Relaxed structures: LaCu7O12

One point defect at a time was put into LaCu7O12: O vacancy; La-on-Cu antisite (6-fold site); O interstitial. The perfect cell has 40 atoms. Its lattice was held, and the atoms relaxed.

A neutral O vacancy in LaCu7O12 (Im-3), 40-atom cell, relaxed in r2SCAN:
39
Lattice="7.2863 0 0 0 0 7.2863 0 -7.2863 0" pbc="T T T"
O 2.279 -6.024 0
Cu 3.605 -3.692 0
Cu 7.206 -3.646 0
O 2.219 -1.302 0
O 5.037 -1.118 0
La 0.048 -0.019 0
Cu 3.568 -0.02 0
O 7.209 -5.033 1.231
O 4.879 -3.733 1.328
O 7.249 -2.284 1.268
O 2.354 -3.662 1.371
Cu 1.811 -5.464 1.827
Cu 5.475 -5.466 1.85
Cu 1.809 -1.839 1.827
Cu 5.467 -1.805 1.811
O 1.279 -7.277 2.28
O 6.042 -7.218 2.264
O 3.712 -5.957 2.346
O 3.671 -1.383 2.374
Cu 0.016 -7.233 3.643
O 1.385 -4.892 3.643
O 5.987 -4.829 3.643
Cu 0.029 -3.6 3.643
La 3.664 -3.646 3.643
O 1.398 -2.36 3.643
O 5.942 -2.336 3.643
Cu 3.7 -0.028 3.643
O 3.712 -5.957 4.94
O 3.671 -1.383 4.912
O 1.279 -7.277 5.006
O 6.042 -7.218 5.022
Cu 5.475 -5.466 5.437
Cu 1.811 -5.464 5.459
Cu 1.809 -1.839 5.459
Cu 5.467 -1.805 5.476
O 2.354 -3.662 5.916
O 4.879 -3.733 5.959
O 7.249 -2.284 6.019
O 7.209 -5.033 6.055

A neutral O vacancy in LaCu7O12 (Im-3), 40-atom cell, relaxed in PBEsol:
39
Lattice="7.2727 0 0 0 0 7.2727 0 -7.2727 0" pbc="T T T"
O 2.276 -6.011 0
Cu 3.608 -3.672 0
Cu 7.206 -3.643 0
O 2.215 -1.286 0
O 5.04 -1.102 0
La 0.05 -0.023 0
Cu 3.576 -0.007 0
O 7.204 -5.037 1.225
O 4.876 -3.706 1.336
O 7.248 -2.279 1.262
O 2.363 -3.651 1.373
Cu 1.806 -5.455 1.824
Cu 5.461 -5.456 1.848
Cu 1.809 -1.833 1.821
Cu 5.456 -1.803 1.805
O 1.266 -7.268 2.271
O 6.026 -7.221 2.252
O 3.69 -5.939 2.344
O 3.654 -1.383 2.374
Cu 0.007 -7.235 3.636
O 1.388 -4.878 3.636
O 5.966 -4.832 3.636
Cu 0.026 -3.598 3.636
La 3.654 -3.637 3.636
O 1.398 -2.362 3.636
O 5.925 -2.339 3.636
Cu 3.677 -0.025 3.636
O 3.69 -5.939 4.929
O 3.654 -1.383 4.898
O 1.266 -7.268 5.002
O 6.026 -7.221 5.021
Cu 1.806 -5.455 5.449
Cu 5.461 -5.456 5.425
Cu 1.809 -1.833 5.451
Cu 5.456 -1.803 5.468
O 2.363 -3.651 5.9
O 4.876 -3.706 5.937
O 7.204 -5.037 6.048
O 7.248 -2.279 6.011

A neutral La-on-Cu antisite (6-fold site) in LaCu7O12 (Im-3), 40-atom cell, relaxed in r2SCAN:
{"group": "R-3", "cell": {"a": 10.304, "c": 12.62}, "sites": [["Cu", "3b", 0, 0, 0.5], ["Cu", "9d", 0, 0.5, 0.5], ["Cu", "9e", 0, 0.5, 0], ["Cu", "18f", 0.0106, 0.5111, 0.24], ["La", "3a", 0, 0, 0], ["La", "6c", 0, 0, 0.2623], ["O", "18f", 0.0111, 0.831, 0.8956], ["O", "18f", 0.0143, 0.8492, 0.4162], ["O", "18f", 0.0429, 0.78, 0.6953], ["O", "18f", 0.0455, 0.7823, 0.2054]]}

A neutral La-on-Cu antisite (6-fold site) in LaCu7O12 (Im-3), 40-atom cell, relaxed in PBEsol:
{"group": "R-3", "cell": {"a": 10.285, "c": 12.597}, "sites": [["Cu", "3b", 0, 0, 0.5], ["Cu", "9d", 0, 0.5, 0.5], ["Cu", "9e", 0, 0.5, 0], ["Cu", "18f", 0.0104, 0.5103, 0.2401], ["La", "3a", 0, 0, 0], ["La", "6c", 0, 0, 0.2623], ["O", "18f", 0.01, 0.832, 0.895], ["O", "18f", 0.015, 0.8498, 0.4157], ["O", "18f", 0.0445, 0.7812, 0.6963], ["O", "18f", 0.0456, 0.782, 0.2062]]}

A neutral O interstitial in LaCu7O12 (Im-3), 40-atom cell, relaxed in r2SCAN:
41
Lattice="7.2863 0 0 0 0 7.2863 0 -7.2863 0" pbc="T T T"
La 7.171 -7.279 0.02
O 4.989 -6 0.043
Cu 7.236 -3.636 0.009
O 4.989 -1.272 0.043
O 0.002 -4.999 1.268
O 0.002 -2.274 1.268
O 2.441 -3.636 1.354
O 4.95 -3.636 1.361
Cu 1.885 -5.38 1.705
Cu 1.885 -1.893 1.705
O 1.528 -7.279 1.864
Cu 5.503 -5.455 1.863
Cu 5.503 -1.817 1.863
O 6.125 -7.279 2.383
O 3.712 -5.897 2.381
O 3.712 -1.376 2.381
O 1.504 -7.279 3.195
Cu 3.7 -7.279 3.647
O 1.369 -4.873 3.634
La 3.645 -3.636 3.645
O 1.369 -2.399 3.634
O 5.932 -4.901 3.677
Cu 0.015 -3.636 3.669
O 5.932 -2.372 3.677
Cu 7.171 -7.279 3.933
O 3.607 -5.905 4.907
O 3.607 -1.367 4.907
O 5.822 -7.279 5.111
O 1.107 -7.279 5.29
Cu 1.795 -5.434 5.47
Cu 5.42 -5.431 5.499
Cu 1.795 -1.838 5.47
Cu 5.42 -1.841 5.499
O 2.385 -3.636 5.919
O 4.903 -3.636 5.924
O 7.252 -4.987 6.035
O 7.252 -2.285 6.035
O 2.306 -5.988 7.218
O 2.306 -1.284 7.218
Cu 3.645 -7.279 7.265
Cu 3.674 -3.636 7.28

A neutral O interstitial in LaCu7O12 (Im-3), 40-atom cell, relaxed in PBEsol:
41
Lattice="7.2727 0 0 0 0 7.2727 0 -7.2727 0" pbc="T T T"
La 7.156 -7.266 0.023
O 4.984 -5.991 0.048
Cu 7.224 -3.629 0.005
O 4.984 -1.268 0.048
O 0.008 -4.995 1.259
O 0.008 -2.264 1.259
O 2.457 -3.629 1.36
O 4.948 -3.629 1.358
Cu 1.883 -5.364 1.7
Cu 1.883 -1.895 1.7
O 1.519 -7.266 1.871
Cu 5.493 -5.446 1.86
Cu 5.493 -1.813 1.86
O 6.112 -7.266 2.378
O 3.699 -5.878 2.38
O 3.699 -1.38 2.38
O 1.497 -7.266 3.199
Cu 3.693 -7.266 3.641
O 1.374 -4.864 3.614
La 3.643 -3.629 3.638
O 1.374 -2.395 3.614
O 5.918 -4.888 3.669
Cu 0.016 -3.629 3.655
O 5.918 -2.371 3.669
Cu 7.144 -7.266 3.934
O 3.599 -5.886 4.895
O 3.599 -1.373 4.895
O 5.794 -7.266 5.109
O 1.101 -7.266 5.29
Cu 1.791 -5.424 5.455
Cu 5.408 -5.42 5.49
Cu 1.791 -1.835 5.455
Cu 5.408 -1.839 5.49
O 2.385 -3.629 5.901
O 4.894 -3.629 5.903
O 7.24 -4.985 6.024
O 7.24 -2.274 6.024
O 2.294 -5.985 7.207
O 2.294 -1.274 7.207
Cu 3.638 -7.266 7.257
Cu 3.674 -3.629 7.263
